Relaxed structures: HgZn3O4

In HgZn3O4, one O atom in 16 (site 2 of 3) was replaced by N, F or Se. All runs used one cell of 32 atoms, in which the atoms and the lattice relaxed.

HgZn3O4 (Pmn21), relaxed in r2SCAN:
{"group": "Pmn2_1", "cell": {"a": 6.678, "b": 5.777, "c": 5.411}, "sites": [["Hg", "2a", 0, 0.1639, 0.001], ["O", "2a", 0, 0.157, 0.4246], ["O", "2a", 0, 0.7936, 0.8623], ["O", "4b", 0.2266, 0.65, 0.359], ["Zn", "2a", 0, 0.8217, 0.4989], ["Zn", "4b", 0.2486, 0.3359, 0.4967]]}

HgZn3O4 (Pmn21), relaxed in PBEsol:
{"group": "Pmn2_1", "cell": {"a": 6.658, "b": 5.768, "c": 5.406}, "sites": [["Hg", "2a", 0, 0.164, 0.0015], ["O", "2a", 0, 0.1573, 0.4234], ["O", "2a", 0, 0.7947, 0.8622], ["O", "4b", 0.2268, 0.6501, 0.3591], ["Zn", "2a", 0, 0.8224, 0.499], ["Zn", "4b", 0.2488, 0.3358, 0.4969]]}

HgZn3O4 (Pmn21), relaxed in r2SCAN+D3(BJ):
{"group": "Pmn2_1", "cell": {"a": 6.655, "b": 5.756, "c": 5.394}, "sites": [["Hg", "2a", 0, 0.1642, 0.0016], ["O", "2a", 0, 0.1568, 0.4249], ["O", "2a", 0, 0.7938, 0.8622], ["O", "4b", 0.2266, 0.6499, 0.3587], ["Zn", "2a", 0, 0.8216, 0.4989], ["Zn", "4b", 0.2486, 0.3357, 0.4965]]}

N substituting for O (site 2 of 3) in HgZn3O4 (Pmn21), 1 in 16, spin-polarized, relaxed in r2SCAN:
32
Lattice="0 5.7794 5.4597 0 -5.7075 5.3827 6.6994 0.036 5.4212" pbc="T T T"
Zn 0 1.084 2.741
O 0 -0.856 3.133
O 1.524 2.037 3.521
Zn 1.7 -3.847 5.432
Zn 3.355 -1.006 5.404
Hg 0 -0.921 5.439
Hg 0 4.966 5.39
Zn 1.668 1.984 5.474
O 3.307 0.924 5.841
N 0 -4.523 6.168
O 1.847 -2.012 6.151
O 4.9 -1.945 6.168
O 0 1.214 6.187
O 1.799 3.798 6.206
Hg 3.337 -4.719 8.095
Zn 1.682 -1.876 8.115
Zn 5.048 -1.861 8.13
Hg 3.362 1.024 8.134
Zn 0 1.08 8.151
Zn 1.651 3.883 8.168
Zn 5.018 3.867 8.154
O 0 -0.879 8.471
O 5.182 -3.678 8.88
O 3.354 -1.131 8.857
O 1.517 2.066 8.918
O 5.175 2.073 8.942
O 3.345 4.612 8.895
Zn 3.344 -0.97 10.826
Zn 5 -3.811 10.853
Zn 5.031 2.02 10.895
O 3.393 0.96 11.263
O 4.852 -1.976 11.573

N substituting for O (site 2 of 3) in HgZn3O4 (Pmn21), 1 in 16, spin-polarized, relaxed in PBEsol:
32
Lattice="0 5.7804 5.4488 0 -5.7196 5.3838 6.6544 0.0304 5.4163" pbc="T T T"
Zn 0 1.061 2.709
O 0 -0.874 3.156
O 1.512 2.024 3.512
Zn 1.665 -3.828 5.422
Zn 3.344 -0.999 5.401
Hg 0 -0.928 5.436
Hg 0 5.009 5.417
Zn 1.657 1.972 5.463
O 3.304 0.928 5.833
N 0 -4.523 6.162
O 1.844 -2.003 6.156
O 4.87 -1.968 6.157
O 0 1.197 6.189
O 1.784 3.782 6.189
Hg 3.315 -4.747 8.083
Zn 1.668 -1.897 8.119
Zn 5.016 -1.876 8.116
Hg 3.34 1.003 8.116
Zn 1.639 3.874 8.148
Zn 0 1.053 8.151
Zn 4.987 3.853 8.152
O 0 -0.897 8.493
O 5.14 -3.691 8.864
O 3.333 -1.138 8.852
O 1.514 2.059 8.897
O 5.143 2.055 8.929
O 3.321 4.612 8.884
Zn 4.99 -3.797 10.838
Zn 3.31 -0.969 10.817
Zn 4.997 2.003 10.879
O 3.35 0.958 11.249
O 4.811 -1.973 11.572

N substituting for O (site 2 of 3) in HgZn3O4 (Pmn21), 1 in 16, spin-polarized, relaxed in r2SCAN+D3(BJ):
32
Lattice="0 5.7577 5.444 0 -5.6848 5.3658 6.6761 0.0365 5.4049" pbc="T T T"
Zn 0 1.08 2.731
O 0 -0.852 3.125
O 1.519 2.029 3.513
Zn 1.692 -3.833 5.415
Zn 3.343 -1.002 5.387
Hg 0 -0.917 5.42
Hg 0 4.945 5.37
Zn 1.662 1.976 5.459
O 3.295 0.921 5.822
N 0 -4.503 6.15
O 1.841 -2.005 6.134
O 4.884 -1.936 6.151
O 0 1.21 6.171
O 1.792 3.785 6.19
Hg 3.325 -4.698 8.066
Zn 1.677 -1.867 8.09
Zn 5.031 -1.85 8.106
Hg 3.351 1.024 8.105
Zn 0 1.077 8.128
Zn 1.645 3.871 8.145
Zn 4.999 3.854 8.13
O 0 -0.875 8.444
O 3.342 -1.125 8.83
O 5.164 -3.662 8.854
O 1.512 2.059 8.893
O 5.157 2.065 8.918
O 3.334 4.596 8.869
Zn 4.984 -3.797 10.82
Zn 3.333 -0.966 10.792
Zn 5.014 2.013 10.864
O 3.381 0.957 11.227
O 4.835 -1.968 11.538

F substituting for O (site 2 of 3) in HgZn3O4 (Pmn21), 1 in 16, relaxed in r2SCAN:
32
Lattice="0 5.7943 5.4396 0 -5.7912 5.4363 6.7235 0.0016 5.4379" pbc="T T T"
Zn 0 1.015 2.902
O 0 -0.907 3.078
O 1.526 2.042 3.494
Hg 0 4.607 5.345
Zn 1.827 -3.775 5.392
Zn 3.357 -1.024 5.438
Hg 0 -0.944 5.43
Zn 1.698 1.935 5.469
O 3.36 0.906 5.851
F 0 -4.496 6.225
O 1.837 -2.025 6.206
O 4.858 -2.027 6.215
O 0 1.218 6.184
O 1.866 3.766 6.217
Hg 3.364 -4.853 8.158
Zn 1.687 -1.936 8.166
Zn 5.049 -1.938 8.174
Hg 3.359 0.939 8.16
Zn 0 1.038 8.156
Zn 1.674 3.855 8.176
Zn 5.037 3.857 8.167
O 0 -0.902 8.545
O 5.217 -3.759 8.926
O 3.366 -1.209 8.914
O 1.506 2.033 8.928
O 5.197 2.044 8.932
O 3.358 4.584 8.916
Zn 4.896 -3.773 10.83
Zn 3.366 -1.023 10.876
Zn 5.026 1.937 10.907
O 3.364 0.908 11.289
O 4.887 -2.023 11.644

F substituting for O (site 2 of 3) in HgZn3O4 (Pmn21), 1 in 16, relaxed in PBEsol:
32
Lattice="0 5.7821 5.4337 0 -5.7809 5.4324 6.7085 0.0006 5.4331" pbc="T T T"
Zn 0 1.007 2.902
O 0 -0.912 3.084
O 1.525 2.037 3.49
Hg 0 4.571 5.332
Zn 1.823 -3.768 5.387
Zn 3.347 -1.018 5.432
Hg 0 -0.94 5.418
Zn 1.693 1.93 5.463
O 3.351 0.906 5.856
F 0 -4.513 6.214
O 1.826 -2.018 6.199
O 4.846 -2.019 6.209
O 0 1.208 6.181
O 1.863 3.762 6.21
Hg 3.355 -4.84 8.15
Zn 1.684 -1.931 8.157
Zn 5.034 -1.934 8.168
Hg 3.353 0.941 8.151
Zn 0 1.031 8.15
Zn 1.675 3.848 8.169
Zn 5.025 3.85 8.158
O 0 -0.903 8.546
O 5.202 -3.755 8.916
O 3.356 -1.196 8.905
O 1.507 2.027 8.917
O 5.183 2.038 8.923
O 3.352 4.585 8.905
Zn 4.885 -3.767 10.82
Zn 3.362 -1.018 10.865
Zn 5.015 1.93 10.897
O 3.358 0.907 11.289
O 4.882 -2.017 11.632

F substituting for O (site 2 of 3) in HgZn3O4 (Pmn21), 1 in 16, relaxed in r2SCAN+D3(BJ):
32
Lattice="0 5.7737 5.4225 0 -5.7691 5.4176 6.6994 0.0023 5.42" pbc="T T T"
Zn 0 1.012 2.889
O 0 -0.904 3.058
O 1.521 2.036 3.483
Hg 0 4.595 5.335
Zn 1.818 -3.762 5.377
Zn 3.343 -1.021 5.421
Hg 0 -0.939 5.4
Zn 1.692 1.928 5.451
O 3.348 0.902 5.831
F 0 -4.481 6.203
O 1.826 -2.016 6.188
O 4.837 -2.02 6.195
O 0 1.213 6.164
O 1.862 3.751 6.198
Hg 3.352 -4.832 8.127
Zn 1.679 -1.924 8.141
Zn 5.029 -1.931 8.148
Hg 3.347 0.939 8.13
Zn 0 1.034 8.128
Zn 5.021 3.847 8.143
Zn 1.671 3.841 8.15
O 0 -0.897 8.521
O 5.199 -3.746 8.899
O 3.353 -1.201 8.885
O 1.5 2.025 8.901
O 5.178 2.038 8.903
O 3.346 4.57 8.888
Zn 4.881 -3.759 10.798
Zn 3.357 -1.018 10.841
Zn 5.007 1.93 10.871
O 3.352 0.904 11.251
O 4.874 -2.013 11.608

Se substituting for O (site 2 of 3) in HgZn3O4 (Pmn21), 1 in 16, relaxed in r2SCAN:
32
Lattice="0 5.7385 5.4484 0 -5.8382 5.5549 6.798 -0.0498 5.5016" pbc="T T T"
Zn 0 0.952 3.16
O 0 -0.996 3.382
O 1.566 2.039 3.629
Hg 0 4.561 5.239
Zn 1.993 -3.762 5.347
Zn 3.482 -1.042 5.487
Zn 1.673 1.886 5.608
Hg 0 -1.156 5.695
O 3.332 0.877 5.909
Se 0 -4.664 6.324
O 4.944 -2.063 6.322
O 1.981 -2.028 6.28
O 0 1.103 6.268
O 1.854 3.725 6.268
Hg 3.28 -4.931 8.231
Zn 1.747 -2.053 8.248
Hg 3.518 0.857 8.178
Zn 5.051 3.735 8.195
Zn 1.665 3.811 8.224
Zn 5.133 -1.977 8.278
Zn 0 0.952 8.264
O 0 -1.05 8.518
O 5.191 -3.848 8.933
O 1.607 1.94 8.88
O 3.403 -1.261 9.015
O 3.395 4.528 8.962
O 5.232 1.99 9.131
Zn 4.805 -3.812 10.849
Zn 3.316 -1.091 10.989
Zn 5.125 1.836 11.11
O 3.466 0.827 11.411
O 4.817 -2.078 11.781

Se substituting for O (site 2 of 3) in HgZn3O4 (Pmn21), 1 in 16, relaxed in PBEsol:
32
Lattice="0 5.7297 5.4455 0 -5.8223 5.5448 6.7778 -0.0463 5.4952" pbc="T T T"
Zn 0 0.945 3.154
O 0 -0.996 3.38
O 1.564 2.031 3.624
Hg 0 4.572 5.24
Zn 1.988 -3.753 5.336
Zn 3.471 -1.034 5.477
Zn 1.663 1.886 5.6
Hg 0 -1.152 5.686
O 3.322 0.879 5.909
Se 0 -4.641 6.318
O 4.932 -2.052 6.31
O 1.972 -2.021 6.271
O 0 1.094 6.265
O 1.845 3.724 6.26
Hg 3.271 -4.915 8.217
Zn 1.74 -2.046 8.238
Hg 3.507 0.861 8.167
Zn 5.037 3.73 8.189
Zn 1.663 3.811 8.216
Zn 5.115 -1.965 8.265
Zn 0 0.951 8.258
O 0 -1.044 8.516
O 5.175 -3.835 8.92
O 1.603 1.941 8.87
O 3.392 -1.249 9.003
O 3.386 4.527 8.953
O 5.214 1.985 9.119
Zn 4.79 -3.799 10.832
Zn 3.307 -1.08 10.972
Zn 5.114 1.84 11.095
O 3.456 0.832 11.404
O 4.806 -2.067 11.767

Se substituting for O (site 2 of 3) in HgZn3O4 (Pmn21), 1 in 16, relaxed in r2SCAN+D3(BJ):
32
Lattice="0 5.7111 5.4283 0 -5.816 5.5404 6.773 -0.0524 5.4844" pbc="T T T"
Zn 0 0.947 3.155
O 0 -0.993 3.376
O 1.561 2.032 3.622
Hg 0 4.538 5.212
Zn 1.985 -3.749 5.328
Zn 3.474 -1.04 5.468
Zn 1.666 1.874 5.594
Hg 0 -1.161 5.679
O 3.321 0.871 5.89
O 0 1.091 6.248
O 1.844 3.709 6.25
Se 0 -4.645 6.311
O 4.929 -2.054 6.306
O 1.978 -2.021 6.261
Hg 3.512 0.849 8.148
Hg 3.261 -4.915 8.204
Zn 1.743 -2.049 8.222
Zn 0 0.941 8.237
Zn 5.03 3.715 8.165
Zn 1.658 3.793 8.199
Zn 5.115 -1.971 8.255
O 0 -1.052 8.487
O 1.602 1.925 8.847
O 5.171 -3.839 8.903
O 3.382 4.504 8.932
O 3.391 -1.259 8.988
O 5.212 1.98 9.106
Zn 4.788 -3.802 10.812
Zn 3.299 -1.092 10.953
Zn 5.107 1.821 11.079
O 3.452 0.818 11.374
O 4.795 -2.074 11.746
